Relaxed structures: Ba3MoO6

In Ba3MoO6, one O atom in 24 (site 1 of 2) was replaced by F or S. All runs used one cell of 40 atoms, in which the atoms and the lattice relaxed.

Ba3MoO6 (R-3), relaxed in HSE06:
{"group": "R-3", "cell": {"a": 10.266, "c": 11.985}, "sites": [["Ba", "18f", 0.0402, 0.2686, 0.2066], ["Mo", "3a", 0, 0, 0], ["Mo", "3b", 0, 0, 0.5], ["O", "18f", 0.0243, 0.1674, 0.4109], ["O", "18f", 0.0247, 0.1628, 0.9064]]}

Ba3MoO6 (R-3), relaxed in r2SCAN+D3(BJ)-ATM:
{"group": "R-3", "cell": {"a": 10.28, "c": 11.963}, "sites": [["Ba", "18f", 0.0402, 0.2694, 0.2065], ["Mo", "3a", 0, 0, 0], ["Mo", "3b", 0, 0, 0.5], ["O", "18f", 0.0219, 0.1673, 0.4102], ["O", "18f", 0.0249, 0.1638, 0.9058]]}

F substituting for O (site 1 of 2) in Ba3MoO6 (R-3), 1 in 24, spin-polarized, relaxed in HSE06:
40
Lattice="5.1404 -3.0557 8.0566 -5.1356 -3.0544 8.054 -0.0013 -5.859 -7.9623" pbc="T T T"
O -0.988 -7.22 -3.005
O 1.595 -6.139 -3.01
O -0.61 -4.456 -3.034
Mo -0.004 -5.94 -1.953
O 0.623 -7.426 -0.901
O -1.597 -5.719 -0.874
O 0.966 -4.654 -0.866
Mo -5.127 -8.903 0.097
O 3.58 -8.658 1.193
O -4.185 -7.662 1.212
O 0.559 -1.422 1.156
Ba 0.933 -8.308 1.525
Ba -2.591 -5.595 1.599
Ba 1.593 -3.885 1.601
Ba -1.633 -1.914 2.483
Ba -2.571 -9.245 2.594
Ba 4.124 -6.502 2.581
O -0.976 -7.166 2.865
O 1.523 -6.153 2.858
F -0.674 -4.297 2.86
Mo 0.107 -6.238 4.212
O -1.558 -5.858 5.183
O 1.056 -4.816 5.183
O 0.634 -7.566 5.289
Ba 2.61 -2.704 5.531
Ba -4.134 -5.462 5.571
Ba 1.618 -10.005 5.69
Ba -0.921 -3.682 6.476
Ba -1.645 -8.093 6.648
Ba 2.641 -6.354 6.65
O 4.196 -4.281 6.938
O -0.558 -10.521 7.005
O -3.571 -3.293 6.956
O -0.608 -4.582 8.971
O -1.003 -7.323 9.055
O 1.609 -6.25 9.054
Mo -0.006 -6.014 10.097
O -1.612 -5.779 11.147
O 0.947 -4.725 11.149
O 0.59 -7.499 11.197

F substituting for O (site 1 of 2) in Ba3MoO6 (R-3), 1 in 24, spin-polarized, relaxed in PBEsol:
40
Lattice="5.1121 -3.0091 7.9828 -5.1104 -3.0086 7.9819 -0.0004 -5.8545 -7.9223" pbc="T T T"
O -0.985 -7.205 -3.017
O 1.622 -6.098 -3.021
O -0.627 -4.402 -3.034
Mo 0 -5.903 -1.961
O 0.637 -7.412 -0.894
O -1.616 -5.689 -0.87
O 0.985 -4.603 -0.868
Mo -5.108 -8.857 0.066
O 3.535 -8.621 1.184
O -4.15 -7.602 1.198
O 0.574 -1.448 1.164
Ba 0.95 -8.301 1.497
Ba -2.601 -5.557 1.552
Ba 1.602 -3.843 1.552
Ba -2.564 -9.209 2.52
Ba 4.124 -6.474 2.519
Ba -1.615 -1.937 2.455
F -0.644 -4.332 2.823
O -0.949 -7.116 2.862
O 1.502 -6.125 2.856
Mo 0.083 -6.134 4.14
O -1.522 -5.752 5.094
O 0.979 -4.748 5.094
O 0.629 -7.496 5.201
Ba -4.138 -5.394 5.531
Ba 2.591 -2.643 5.504
Ba 1.605 -9.911 5.607
Ba -0.947 -3.579 6.45
Ba -1.63 -8.031 6.555
Ba 2.623 -6.309 6.556
O 4.152 -4.251 6.849
O -0.579 -10.409 6.897
O -3.532 -3.249 6.871
O -1.008 -7.271 8.937
O 1.625 -6.183 8.937
O -0.626 -4.484 8.879
Mo -0.006 -5.955 10.002
O 0.61 -7.456 11.092
O -1.63 -5.735 11.056
O 0.96 -4.646 11.053

F substituting for O (site 1 of 2) in Ba3MoO6 (R-3), 1 in 24, spin-polarized, relaxed in r2SCAN:
40
Lattice="5.1561 -3.0662 8.0586 -5.1517 -3.064 8.0565 -0.0004 -5.8752 -7.9634" pbc="T T T"
O -0.983 -7.263 -3.007
O 1.608 -6.141 -3.018
O -0.633 -4.47 -3.043
Mo -0.003 -5.958 -1.952
O 0.645 -7.45 -0.894
O -1.61 -5.75 -0.865
O 0.96 -4.651 -0.859
Mo -5.143 -8.929 0.1
O 3.586 -8.688 1.209
O -4.193 -7.677 1.224
O 0.567 -1.437 1.164
Ba 0.947 -8.352 1.53
Ba -2.604 -5.608 1.603
Ba 1.598 -3.889 1.604
Ba -1.633 -1.936 2.485
Ba -2.57 -9.271 2.587
Ba 4.136 -6.52 2.582
O -0.975 -7.187 2.862
O 1.526 -6.169 2.858
F -0.666 -4.335 2.889
Mo 0.102 -6.244 4.202
O -1.564 -5.876 5.171
O 1.057 -4.827 5.172
O 0.632 -7.588 5.292
Ba 2.612 -2.709 5.539
Ba -4.15 -5.484 5.58
Ba 1.621 -10.026 5.689
Ba -0.933 -3.68 6.475
Ba -1.646 -8.12 6.646
Ba 2.648 -6.379 6.642
O 4.203 -4.301 6.935
O -0.565 -10.544 7.007
O -3.573 -3.304 6.953
O -0.629 -4.595 8.961
O -0.997 -7.36 9.054
O 1.624 -6.257 9.051
Mo -0.006 -6.032 10.1
O 0.945 -4.714 11.15
O 0.609 -7.517 11.213
O -1.622 -5.807 11.157

F substituting for O (site 1 of 2) in Ba3MoO6 (R-3), 1 in 24, spin-polarized, relaxed in r2SCAN+D3(BJ)-ATM:
40
Lattice="5.1438 -3.0615 8.0336 -5.1403 -3.0585 8.0325 0.0008 -5.8583 -7.9365" pbc="T T T"
O -0.977 -7.252 -2.997
O 1.606 -6.119 -3.01
O -0.639 -4.461 -3.035
Mo -0.003 -5.943 -1.943
O 0.652 -7.429 -0.886
O -1.608 -5.741 -0.857
O 0.954 -4.633 -0.853
Mo -5.13 -8.906 0.103
O 3.577 -8.668 1.209
O -4.182 -7.656 1.228
O 0.566 -1.437 1.162
Ba 0.947 -8.337 1.528
Ba -2.6 -5.594 1.598
Ba 1.594 -3.879 1.599
Ba -1.628 -1.935 2.479
Ba -2.561 -9.249 2.582
Ba 4.125 -6.503 2.578
O -0.976 -7.17 2.849
O 1.526 -6.156 2.845
F -0.662 -4.33 2.891
Mo 0.101 -6.227 4.187
O -1.565 -5.864 5.158
O 1.059 -4.815 5.157
O 0.632 -7.571 5.278
Ba 2.604 -2.703 5.523
Ba -4.14 -5.474 5.564
Ba 1.617 -10.002 5.671
Ba -0.933 -3.672 6.456
Ba -1.641 -8.102 6.627
Ba 2.641 -6.366 6.623
O 4.192 -4.293 6.911
O -3.562 -3.298 6.933
O -0.562 -10.517 6.988
O -0.636 -4.589 8.93
O -0.991 -7.351 9.027
O 1.622 -6.238 9.022
Mo -0.007 -6.02 10.07
O -1.62 -5.8 11.127
O 0.939 -4.697 11.116
O 0.614 -7.498 11.185

S substituting for O (site 1 of 2) in Ba3MoO6 (R-3), 1 in 24, relaxed in PBEsol:
40
Lattice="5.1621 -3.206 8.138 -5.026 -3.1643 8.0659 -0.0317 -5.7739 -7.8798" pbc="T T T"
O -0.946 -7.102 -2.969
O -0.54 -4.402 -3
O 1.688 -6.18 -2.911
Mo 0.056 -5.917 -1.907
O 1.035 -4.578 -0.854
O 0.659 -7.436 -0.804
O -1.529 -5.717 -0.774
O 0.511 -1.426 1.109
O 3.513 -8.622 1.215
O -4.141 -7.7 1.332
Ba 0.893 -8.384 1.583
Ba -2.605 -5.625 1.609
Ba 1.557 -3.899 1.567
Ba -1.704 -1.724 2.418
Ba -2.56 -9.354 2.697
Ba 4.103 -6.54 2.713
O 1.508 -6.277 3.01
O -0.925 -7.27 3.099
S -0.766 -4.191 3.409
Mo 0.177 -6.363 4.375
O 0.796 -7.798 5.347
O 1.173 -5.117 5.434
O -1.327 -6.135 5.519
Ba 2.661 -2.854 5.547
Ba -3.944 -5.556 5.59
Ba 1.715 -10.188 5.787
Ba -0.834 -3.717 6.445
Ba -1.482 -8.32 6.789
Ba 2.762 -6.556 6.8
O 4.26 -4.439 6.938
O -3.411 -3.372 6.956
O -0.413 -10.706 7.06
Mo 0.119 -12.119 8.27
O -0.575 -4.757 9.001
O -0.933 -7.566 9.168
O 1.669 -6.437 9.167
Mo 0.034 -6.186 10.177
O -1.638 -5.947 11.176
O 0.931 -4.838 11.208
O 0.592 -7.642 11.349

S substituting for O (site 1 of 2) in Ba3MoO6 (R-3), 1 in 24, relaxed in r2SCAN:
40
Lattice="5.2115 -3.2476 8.2209 -5.051 -3.2021 8.1347 -0.0404 -5.8173 -7.9422" pbc="T T T"
O -0.931 -7.154 -2.973
O -0.541 -4.455 -3.022
O 1.695 -6.229 -2.919
Mo 0.062 -5.967 -1.918
O 1.027 -4.613 -0.865
O 0.674 -7.478 -0.803
O -1.528 -5.767 -0.781
O 0.499 -1.434 1.104
O 3.544 -8.711 1.225
O -4.176 -7.778 1.337
Ba 0.903 -8.461 1.602
Ba -2.629 -5.681 1.614
Ba 1.562 -3.937 1.578
Ba -1.716 -1.729 2.452
Ba -2.579 -9.44 2.733
Ba 4.129 -6.601 2.76
O 1.513 -6.344 3.052
O -0.924 -7.342 3.162
S -0.785 -4.239 3.45
Mo 0.191 -6.438 4.432
O 0.823 -7.879 5.379
O 1.196 -5.186 5.478
O -1.303 -6.207 5.587
Ba -3.944 -5.615 5.626
Ba 2.699 -2.897 5.593
Ba 1.741 -10.299 5.844
Ba -0.824 -3.76 6.523
Ba -1.476 -8.417 6.871
Ba 2.805 -6.621 6.884
O 4.312 -4.485 7.013
O -3.423 -3.407 7.029
O -0.389 -10.819 7.146
Mo 0.136 -12.243 8.355
O -0.572 -4.831 9.087
O -0.907 -7.645 9.262
O 1.675 -6.501 9.265
Mo 0.042 -6.253 10.275
O -1.636 -6.017 11.268
O 0.921 -4.897 11.306
O 0.598 -7.699 11.46

S substituting for O (site 1 of 2) in Ba3MoO6 (R-3), 1 in 24, relaxed in r2SCAN+D3(BJ)-ATM:
40
Lattice="5.2093 -3.2405 8.2109 -5.0184 -3.1985 8.1042 -0.0583 -5.7996 -7.9193" pbc="T T T"
O -0.919 -7.141 -2.976
O -0.546 -4.446 -3.022
O 1.698 -6.204 -2.905
Mo 0.063 -5.949 -1.912
O 1.016 -4.592 -0.859
O 0.68 -7.451 -0.791
O -1.533 -5.761 -0.783
O 0.496 -1.436 1.106
O 3.523 -8.683 1.231
O -4.167 -7.763 1.335
Ba 0.896 -8.44 1.601
Ba -2.627 -5.673 1.602
Ba 1.546 -3.93 1.581
Ba -1.714 -1.723 2.443
Ba -2.571 -9.416 2.723
Ba 4.109 -6.581 2.772
O 1.503 -6.318 3.031
O -0.929 -7.323 3.164
S -0.805 -4.233 3.453
Mo 0.197 -6.422 4.423
O 0.843 -7.864 5.36
O 1.214 -5.169 5.455
O -1.28 -6.194 5.593
Ba -3.905 -5.605 5.592
Ba 2.709 -2.89 5.583
Ba 1.752 -10.279 5.834
Ba -0.8 -3.749 6.515
Ba -1.455 -8.403 6.859
Ba 2.811 -6.604 6.872
O 4.317 -4.476 6.997
O -3.388 -3.408 7.008
O -0.373 -10.795 7.129
O -0.561 -4.826 9.057
O -0.885 -7.637 9.239
O 1.694 -6.485 9.248
Mo 0.055 -6.241 10.25
O -1.628 -6.01 11.231
O 0.921 -4.88 11.287
O 0.613 -7.678 11.443
Mo 0.207 -6.418 16.257
